Computed properties of Pt2CoCu9 (P4/mmm)

This crystal was derived from Pt2NiCu9 (P4/mmm; itself made from PtCu3 by substitution) by replacing Ni by Co.

How was it computed?
PBEsol: plane-wave DFT (GPAW), gave the structure
MACE-MPA-0: machine-learned potential, relaxed for itself

Computing times, on virtual CPUs of a shared server
Method | k-points | One run
PBEsol (GPAW) | 9×9×3 | 3.5 min on 8 CPUs
MACE-MPA-0 | n/a | under 1 s on 1 CPU
One run is the wall time to compute the 12-atom cell from scratch, at fixed geometry with those k-points, plus any analysis of its bands, orbitals and charges, which differs between methods.

The density of states is a broadened average over interpolated bands, and can be 20% or more from the value at the Fermi level itself. The spins were started parallel, and another order may lie lower.

Where are the atoms?
The crystal is tetragonal (P4/mmm). Its primitive cell in POSCAR format:
Pt2CoCu9
1.0
0 3.6561 0
0 0 3.6561
10.7925 0 0
Co Cu Pt
1 9 2
Direct
0 0 0.5
0 0.5 0
0.5 0.5 0.8288
0.5 0 0
0 0.5 0.3423
0.5 0.5 0.1712
0.5 0 0.3423
0 0.5 0.6577
0.5 0.5 0.5
0.5 0 0.6577
0 0 0.8288
0 0 0.1712

What is known of its stability?
At 0 K, MACE-MPA-0 finds no imaginary vibration in a supercell of 48 atoms.

What does the calculation predict?
Formation energy (eV/atom): PBEsol gives −0.017, MACE-MPA-0 gives −0.038
Spin moment per atom (μB): PBEsol gives 0.13
Volume per atom (Å³): PBEsol gives 12.02, MACE-MPA-0 gives 12.60
Bulk modulus (GPa): MACE-MPA-0 gives 150
Density of states within 0.4 eV of E_F (states/eV per atom): PBEsol gives 0.63

It has no band gap in PBEsol, and the states at the Fermi level are mainly Co d and Cu d.